Relaxed structures: ZnSiP2

The amount of Sn in ZnSiP2 was varied, by putting it in place of one Si atom in cells of 40 and 16 atoms. In each cell the atoms and the lattice relaxed.

ZnSiP2 (I-42d), relaxed in PBEsol+D3(BJ) (GPAW):
{"group": "I-42d", "cell": {"a": 5.311, "c": 10.367}, "sites": [["P", "8d", 0.2366, 0.75, 0.625], ["Si", "4b", 0, 0, 0.5], ["Zn", "4a", 0, 0, 0]]}

ZnSiP2 (I-42d), relaxed in r2SCAN+D3(BJ) (our DFT code):
{"group": "I-42d", "cell": {"a": 5.35, "c": 10.418}, "sites": [["P", "8d", 0.2337, 0.75, 0.625], ["Si", "4b", 0, 0, 0.5], ["Zn", "4a", 0, 0, 0]]}

ZnSiP2 (I-42d), relaxed in HSE03 (our DFT code):
{"group": "I-42d", "cell": {"a": 5.407, "c": 10.474}, "sites": [["P", "8d", 0.2301, 0.75, 0.625], ["Si", "4b", 0, 0, 0.5], ["Zn", "4a", 0, 0, 0]]}

Sn substituting for Si in ZnSiP2 (I-42d), 10% Sn, relaxed in HSE06 (our DFT code):
{"group": "I-4", "cell": {"a": 12.136, "c": 10.557}, "sites": [["P", "8g", 0.0446, 0.8442, 0.8712], ["P", "8g", 0.0472, 0.3419, 0.112], ["P", "8g", 0.0551, 0.8573, 0.3776], ["P", "8g", 0.0595, 0.3461, 0.6262], ["P", "8g", 0.2389, 0.7512, 0.1275], ["Si", "2b", 0, 0, 0.5], ["Si", "8g", 0.0997, 0.7033, 0.9955], ["Si", "8g", 0.1018, 0.1997, 0.7492], ["Sn", "2c", 0, 0.5, 0.25], ["Zn", "2a", 0, 0, 0], ["Zn", "2d", 0, 0.5, 0.75], ["Zn", "8g", 0.0975, 0.1975, 0.2513], ["Zn", "8g", 0.1013, 0.7028, 0.5073]]}

Sn substituting for Si in ZnSiP2 (I-42d), 10% Sn, relaxed in PBEsol (our DFT code):
{"group": "I-4", "cell": {"a": 12.024, "c": 10.533}, "sites": [["P", "8g", 0.0455, 0.8462, 0.8714], ["P", "8g", 0.0496, 0.3405, 0.1117], ["P", "8g", 0.0543, 0.8552, 0.3777], ["P", "8g", 0.0572, 0.3472, 0.6262], ["P", "8g", 0.241, 0.7497, 0.1277], ["Si", "2b", 0, 0, 0.5], ["Si", "8g", 0.0998, 0.7031, 0.9956], ["Si", "8g", 0.1019, 0.1999, 0.7492], ["Sn", "2c", 0, 0.5, 0.25], ["Zn", "2a", 0, 0, 0], ["Zn", "2d", 0, 0.5, 0.75], ["Zn", "8g", 0.0972, 0.1973, 0.2512], ["Zn", "8g", 0.1013, 0.7031, 0.5075]]}

Sn substituting for Si in ZnSiP2 (I-42d), 10% Sn, relaxed in r2SCAN (our DFT code):
{"group": "I-4", "cell": {"a": 12.08, "c": 10.558}, "sites": [["P", "8g", 0.0451, 0.8454, 0.8713], ["P", "8g", 0.0484, 0.3411, 0.1119], ["P", "8g", 0.0545, 0.8561, 0.3775], ["P", "8g", 0.0582, 0.3467, 0.6262], ["P", "8g", 0.2402, 0.7504, 0.1276], ["Si", "2b", 0, 0, 0.5], ["Si", "8g", 0.0997, 0.7032, 0.9956], ["Si", "8g", 0.1019, 0.1997, 0.7492], ["Sn", "2c", 0, 0.5, 0.25], ["Zn", "2a", 0, 0, 0], ["Zn", "2d", 0, 0.5, 0.75], ["Zn", "8g", 0.0975, 0.1974, 0.2512], ["Zn", "8g", 0.1013, 0.7028, 0.5071]]}

Sn substituting for Si in ZnSiP2 (I-42d), 10% Sn, relaxed in r2SCAN+D3(BJ) (our DFT code):
{"group": "I-4", "cell": {"a": 12.018, "c": 10.508}, "sites": [["P", "8g", 0.0452, 0.8456, 0.8713], ["P", "8g", 0.0487, 0.3409, 0.1118], ["P", "8g", 0.0545, 0.8559, 0.3776], ["P", "8g", 0.058, 0.3469, 0.6262], ["P", "8g", 0.2404, 0.7502, 0.1276], ["Si", "2b", 0, 0, 0.5], ["Si", "8g", 0.0997, 0.7032, 0.9955], ["Si", "8g", 0.1019, 0.1998, 0.7492], ["Sn", "2c", 0, 0.5, 0.25], ["Zn", "2a", 0, 0, 0], ["Zn", "2d", 0, 0.5, 0.75], ["Zn", "8g", 0.0974, 0.1974, 0.2513], ["Zn", "8g", 0.1013, 0.7029, 0.5073]]}

Sn substituting for Si in ZnSiP2 (I-42d), 10% Sn, relaxed in HSE03 (our DFT code):
{"group": "I-4", "cell": {"a": 12.146, "c": 10.566}, "sites": [["P", "8g", 0.0446, 0.8443, 0.8712], ["P", "8g", 0.0473, 0.3418, 0.1119], ["P", "8g", 0.0551, 0.8573, 0.3776], ["P", "8g", 0.0595, 0.3461, 0.6262], ["P", "8g", 0.2389, 0.7512, 0.1275], ["Si", "2b", 0, 0, 0.5], ["Si", "8g", 0.0997, 0.7033, 0.9955], ["Si", "8g", 0.1018, 0.1997, 0.7492], ["Sn", "2c", 0, 0.5, 0.25], ["Zn", "2a", 0, 0, 0], ["Zn", "2d", 0, 0.5, 0.75], ["Zn", "8g", 0.0975, 0.1975, 0.2513], ["Zn", "8g", 0.1013, 0.7028, 0.5073]]}

Sn substituting for Si in ZnSiP2 (I-42d), 10% Sn, relaxed in LDA (CP2K):
{"group": "I-4", "cell": {"a": 11.934, "c": 10.458}, "sites": [["P", "8g", 0.0456, 0.8462, 0.8716], ["P", "8g", 0.0493, 0.3411, 0.1125], ["P", "8g", 0.0541, 0.8552, 0.3775], ["P", "8g", 0.057, 0.3473, 0.6261], ["P", "8g", 0.2414, 0.7499, 0.1276], ["Si", "2b", 0, 0, 0.5], ["Si", "8g", 0.0998, 0.7029, 0.9958], ["Si", "8g", 0.1018, 0.1999, 0.7493], ["Sn", "2c", 0, 0.5, 0.25], ["Zn", "2a", 0, 0, 0], ["Zn", "2d", 0, 0.5, 0.75], ["Zn", "8g", 0.0975, 0.1973, 0.2512], ["Zn", "8g", 0.1013, 0.7028, 0.5069]]}

Sn substituting for Si in ZnSiP2 (I-42d), 25% Sn, relaxed in HSE06 (our DFT code):
16
Lattice="2.7338 2.7337 -5.3456 2.7338 2.7337 5.3456 5.4705 -5.4703 0" pbc="T T T"
P 4.119 1.256 -4.138
P 6.735 -1.364 -3.97
Si 5.47 -2.736 -2.658
Zn 2.735 -0.001 -2.663
P 6.845 -3.976 -1.328
P 4.095 -1.496 -1.328
P 9.462 -1.355 -1.256
P 6.945 1.351 -1.256
Zn 5.451 -5.433 0.001
Si 8.179 -2.682 0.002
Zn 5.488 -0.039 0.001
Si 8.228 2.678 0.002
P 4.084 1.476 1.208
P 6.939 -1.374 1.375
Zn 5.47 -2.736 2.652
Sn 2.735 -0.001 2.666

Sn substituting for Si in ZnSiP2 (I-42d), 25% Sn, relaxed in PBEsol (our DFT code):
16
Lattice="2.7093 2.7089 -5.3298 2.7093 2.7089 5.3298 5.4208 -5.4199 0" pbc="T T T"
P 4.049 1.244 -4.126
P 6.702 -1.35 -3.96
Si 5.42 -2.71 -2.652
Zn 2.71 -0.001 -2.651
P 6.783 -3.969 -1.325
P 4.058 -1.452 -1.325
P 9.374 -1.31 -1.25
P 6.885 1.307 -1.25
Zn 5.403 -5.379 0.001
Si 8.107 -2.66 0.001
Zn 5.437 -0.042 0.001
Si 8.152 2.657 0.001
P 4.081 1.464 1.204
P 6.848 -1.362 1.37
Zn 5.42 -2.71 2.64
Sn 2.71 -0.001 2.659

Sn substituting for Si in ZnSiP2 (I-42d), 25% Sn, relaxed in r2SCAN (our DFT code):
16
Lattice="2.7217 2.7216 -5.3446 2.7217 2.7216 5.3446 5.4465 -5.4463 0" pbc="T T T"
P 4.084 1.25 -4.137
P 6.723 -1.357 -3.97
Si 5.446 -2.724 -2.659
Zn 2.722 -0.001 -2.664
P 6.814 -3.977 -1.329
P 4.077 -1.471 -1.329
P 9.418 -1.332 -1.254
P 6.917 1.328 -1.254
Zn 5.428 -5.41 0.001
Si 8.144 -2.672 0.002
Zn 5.464 -0.038 0.001
Si 8.191 2.667 0.002
P 4.083 1.47 1.207
P 6.89 -1.369 1.374
Zn 5.446 -2.724 2.652
Sn 2.722 -0.001 2.666

Sn substituting for Si in ZnSiP2 (I-42d), 25% Sn, relaxed in PBEsol+D3(BJ) (GPAW):
16
Lattice="2.6865 2.6859 -5.2864 2.6865 2.6859 5.2864 5.3745 -5.3733 0" pbc="T T T"
P 4.007 1.235 -4.091
P 6.649 -1.339 -3.929
Si 5.374 -2.687 -2.63
Zn 2.687 0 -2.623
P 6.726 -3.94 -1.313
P 4.022 -1.434 -1.313
P 9.298 -1.292 -1.241
P 6.824 1.29 -1.241
Zn 5.359 -5.33 0.002
Si 8.039 -2.638 0.001
Zn 5.389 -0.044 0.002
Si 8.082 2.635 0.001
P 4.053 1.45 1.196
P 6.786 -1.349 1.358
Zn 5.374 -2.687 2.612
Sn 2.687 0 2.637

Sn substituting for Si in ZnSiP2 (I-42d), 25% Sn, relaxed in r2SCAN+D3(BJ) (our DFT code):
16
Lattice="2.7079 2.7078 -5.3189 2.7079 2.7078 5.3189 5.4187 -5.4184 0" pbc="T T T"
P 4.059 1.243 -4.118
P 6.691 -1.351 -3.951
Si 5.418 -2.71 -2.646
Zn 2.709 -0.001 -2.647
P 6.78 -3.959 -1.322
P 4.056 -1.461 -1.322
P 9.37 -1.321 -1.248
P 6.881 1.317 -1.248
Zn 5.401 -5.38 0.001
Si 8.102 -2.658 0.001
Zn 5.435 -0.04 0.001
Si 8.149 2.654 0.001
P 4.066 1.463 1.201
P 6.853 -1.361 1.368
Zn 5.418 -2.71 2.636
Sn 2.709 -0.001 2.654

Sn substituting for Si in ZnSiP2 (I-42d), 25% Sn, relaxed in HSE03 (our DFT code):
16
Lattice="2.7358 2.7356 -5.3511 2.7358 2.7356 5.3511 5.4753 -5.4749 0" pbc="T T T"
P 4.122 1.256 -4.142
P 6.74 -1.365 -3.974
Si 5.474 -2.738 -2.66
Zn 2.737 -0.001 -2.666
P 6.85 -3.98 -1.329
P 4.098 -1.497 -1.329
P 9.469 -1.356 -1.258
P 6.951 1.351 -1.258
Zn 5.456 -5.438 0.002
Si 8.186 -2.685 0.002
Zn 5.493 -0.039 0.002
Si 8.234 2.679 0.002
P 4.087 1.478 1.209
P 6.944 -1.376 1.377
Zn 5.474 -2.738 2.655
Sn 2.737 -0.001 2.668

Sn substituting for Si in ZnSiP2 (I-42d), 25% Sn, relaxed in LDA (CP2K):
16
Lattice="2.6885 2.6882 -5.2875 2.6885 2.6882 5.2875 5.3783 -5.3776 0" pbc="T T T"
P 4.021 1.241 -4.085
P 6.651 -1.34 -3.931
Si 5.378 -2.689 -2.631
Zn 2.689 0 -2.629
P 6.73 -3.94 -1.314
P 4.026 -1.438 -1.314
P 9.308 -1.306 -1.245
P 6.825 1.304 -1.245
Zn 5.362 -5.339 0.001
Si 8.046 -2.642 0.001
Zn 5.394 -0.039 0.001
Si 8.087 2.64 0.001
P 4.046 1.447 1.202
P 6.794 -1.35 1.356
Zn 5.378 -2.689 2.619
Sn 2.689 0 2.637
